Relaxed structures: WMoSe4

In a sheet of WMoSe4, every W atom was replaced by Nb, Re or Pt. Each began in the structure of WMoSe4, and the atoms and the in-plane lattice relaxed within its symmetry.

A sheet of PtMoSe4, relaxed in r2SCAN (VASP):
6
Lattice="3.3896 0 0 0 5.9669 0 0 0 16.3388" pbc="T T F"
Se 0 1.886 6.432
Se 1.695 5.097 6.677
Mo 1.695 1.207 8.169
Pt 0 3.726 8.169
Se 1.695 5.097 9.662
Se 0 1.886 9.907

A sheet of PtMoSe4, relaxed in PBEsol (Quantum ESPRESSO):
6
Lattice="3.3209 0 0 0 5.8442 0 0 0 16.3388" pbc="T T F"
Se 0 1.827 6.396
Se 1.66 5.004 6.672
Mo 1.66 1.216 8.169
Pt 0 3.632 8.169
Se 1.66 5.004 9.667
Se 0 1.827 9.943
